Relaxed structures: Pt3Pd5Si8

Shear strain was applied to Pt3Pd5Si8 between [001] and [010]. The strain is the decrease of the right angle between them, in hundredths of a radian. Indices refer to the conventional cell of the ordered crystal (Pm). Only the atoms relaxed in the strained cells.

Pt3Pd5Si8 (Pm), relaxed in r2SCAN (VASP):
{"group": "Pm", "cell": {"a": 5.597, "b": 3.524, "c": 12.101, "beta": 90.0}, "sites": [["Pd", "1a", 0.0013, 0, 0.9045], ["Pd", "1a", 0.4984, 0, 0.347], ["Pd", "1a", 0.9985, 0, 0.4027], ["Pd", "1b", 0.0003, 0.5, 0.0936], ["Pd", "1b", 0.5009, 0.5, 0.655], ["Pt", "1a", 0.5016, 0, 0.8472], ["Pt", "1b", 0.5005, 0.5, 0.1526], ["Pt", "1b", 0.9998, 0.5, 0.5972], ["Si", "1a", 0.3181, 0, 0.5385], ["Si", "1a", 0.3246, 0, 0.0392], ["Si", "1a", 0.8189, 0, 0.211], ["Si", "1a", 0.8257, 0, 0.7121], ["Si", "1b", 0.1761, 0.5, 0.2863], ["Si", "1b", 0.1822, 0.5, 0.7895], ["Si", "1b", 0.6763, 0.5, 0.9604], ["Si", "1b", 0.6768, 0.5, 0.4631]]}

Pt3Pd5Si8 (Pm), relaxed in PBEsol (VASP):
{"group": "Pm", "cell": {"a": 5.568, "b": 3.512, "c": 12.014, "beta": 90.01}, "sites": [["Pd", "1a", 0.0024, 0, 0.9053], ["Pd", "1a", 0.0043, 0, 0.4039], ["Pd", "1a", 0.5045, 0, 0.3458], ["Pd", "1b", 0.4962, 0.5, 0.6556], ["Pd", "1b", 0.9966, 0.5, 0.0932], ["Pt", "1a", 0.5017, 0, 0.8463], ["Pt", "1b", 0.4969, 0.5, 0.1535], ["Pt", "1b", 0.9974, 0.5, 0.5962], ["Si", "1a", 0.1753, 0, 0.7111], ["Si", "1a", 0.1799, 0, 0.2105], ["Si", "1a", 0.6767, 0, 0.04], ["Si", "1a", 0.6807, 0, 0.539], ["Si", "1b", 0.3227, 0.5, 0.9599], ["Si", "1b", 0.3228, 0.5, 0.4615], ["Si", "1b", 0.8187, 0.5, 0.7902], ["Si", "1b", 0.8234, 0.5, 0.2879]]}

Pt3Pd5Si8 (Pm), +1.2% shear strain between [001] and [010], relaxed in r2SCAN (VASP):
16
Lattice="-0.0003 0 -5.6012 0.0212 3.5227 0 12.0962 0.0724 -0.0008" pbc="T T T"
Pd 10.941 0.069 -5.594
Pd 1.143 1.759 -5.6
Si 3.474 1.792 -4.614
Si 9.561 1.831 -4.581
Si 0.474 0.01 -3.783
Si 6.513 0.055 -3.821
Pt 10.248 0.062 -2.792
Pt 1.855 1.773 -2.799
Pd 7.934 1.821 -2.796
Pd 4.218 3.541 -2.81
Si 5.612 1.783 -1.811
Si 11.628 1.823 -1.813
Si 2.573 3.522 -1.015
Si 8.635 3.564 -0.977
Pd 4.871 0.033 -0.009
Pt 7.234 1.8 -0.002

Pt3Pd5Si8 (Pm), +1.2% shear strain between [001] and [010], relaxed in PBEsol (VASP):
16
Lattice="-0.0006 0 -5.5679 0.021 3.5115 0 12.0141 0.0722 0.0001" pbc="T T T"
Pt 7.173 1.796 -5.554
Pd 1.13 1.754 -5.549
Si 3.469 1.787 -4.584
Si 9.504 1.824 -4.558
Si 0.48 0.01 -3.768
Si 6.475 0.053 -3.79
Pt 10.168 0.061 -2.794
Pt 1.854 1.767 -2.767
Pd 7.887 1.813 -2.763
Pd 4.176 3.531 -2.809
Si 5.555 1.778 -1.796
Si 11.543 1.817 -1.796
Si 2.55 3.512 -1.002
Si 8.565 3.554 -0.976
Pd 4.852 0.033 -0.024
Pd 10.876 0.069 -0.013

Pt3Pd5Si8 (Pm), +2.4% shear strain between [001] and [010], relaxed in r2SCAN (VASP):
16
Lattice="-0.0003 0 -5.6012 0.0424 3.5227 0 12.0962 0.1448 -0.0008" pbc="T T T"
Pd 10.941 0.138 -5.594
Pd 1.153 1.754 -5.6
Si 3.484 1.823 -4.614
Si 9.571 1.9 -4.581
Si 0.474 0.02 -3.784
Si 6.513 0.11 -3.821
Pt 10.248 0.124 -2.792
Pt 1.865 1.785 -2.799
Pd 7.945 1.881 -2.796
Pd 4.239 3.561 -2.809
Si 5.623 1.805 -1.81
Si 11.639 1.884 -1.813
Si 2.594 3.52 -1.015
Si 8.656 3.606 -0.977
Pd 4.871 0.066 -0.008
Pt 7.245 1.839 -0.001

Pt3Pd5Si8 (Pm), +2.4% shear strain between [001] and [010], relaxed in PBEsol (VASP):
16
Lattice="-0.0006 0 -5.5679 0.0421 3.5115 0 12.0141 0.1443 0.0001" pbc="T T T"
Pt 7.183 1.836 -5.553
Pd 1.14 1.753 -5.548
Si 3.479 1.817 -4.584
Si 9.514 1.893 -4.558
Si 0.48 0.02 -3.768
Si 6.475 0.106 -3.79
Pt 10.168 0.122 -2.794
Pt 1.864 1.778 -2.766
Pd 7.898 1.87 -2.763
Pd 4.197 3.55 -2.809
Si 5.566 1.8 -1.796
Si 11.554 1.878 -1.796
Si 2.571 3.512 -1.002
Si 8.586 3.596 -0.976
Pd 4.852 0.066 -0.024
Pd 10.876 0.138 -0.013

Pt3Pd5Si8 (Pm), +3.6% shear strain between [001] and [010], relaxed in r2SCAN (VASP):
16
Lattice="-0.0003 0 -5.6012 0.0636 3.5227 0 12.0962 0.2172 -0.0008" pbc="T T T"
Pd 10.941 0.209 -5.595
Pd 1.164 1.752 -5.601
Si 3.495 1.854 -4.613
Si 9.582 1.97 -4.58
Si 0.475 0.03 -3.785
Si 6.513 0.166 -3.821
Pt 10.248 0.185 -2.792
Pt 1.875 1.796 -2.799
Pd 7.956 1.94 -2.797
Pd 4.26 3.578 -2.809
Si 5.632 1.826 -1.807
Si 11.649 1.945 -1.812
Si 2.615 3.52 -1.016
Si 8.677 3.648 -0.978
Pd 4.871 0.1 -0.008
Pt 7.257 1.879 -0.002

Pt3Pd5Si8 (Pm), +3.6% shear strain between [001] and [010], relaxed in PBEsol (VASP):
16
Lattice="-0.0006 0 -5.5679 0.0631 3.5115 0 12.0141 0.2165 0.0001" pbc="T T T"
Pt 7.194 1.875 -5.553
Pd 1.15 1.751 -5.548
Si 3.489 1.848 -4.584
Si 9.525 1.962 -4.557
Si 0.48 0.029 -3.769
Si 6.475 0.16 -3.791
Pt 10.168 0.183 -2.793
Pt 1.875 1.789 -2.766
Pd 7.909 1.928 -2.763
Pd 4.218 3.568 -2.809
Si 5.577 1.821 -1.796
Si 11.564 1.939 -1.796
Si 2.591 3.513 -1.003
Si 8.607 3.638 -0.976
Pd 4.851 0.099 -0.024
Pd 10.876 0.208 -0.013
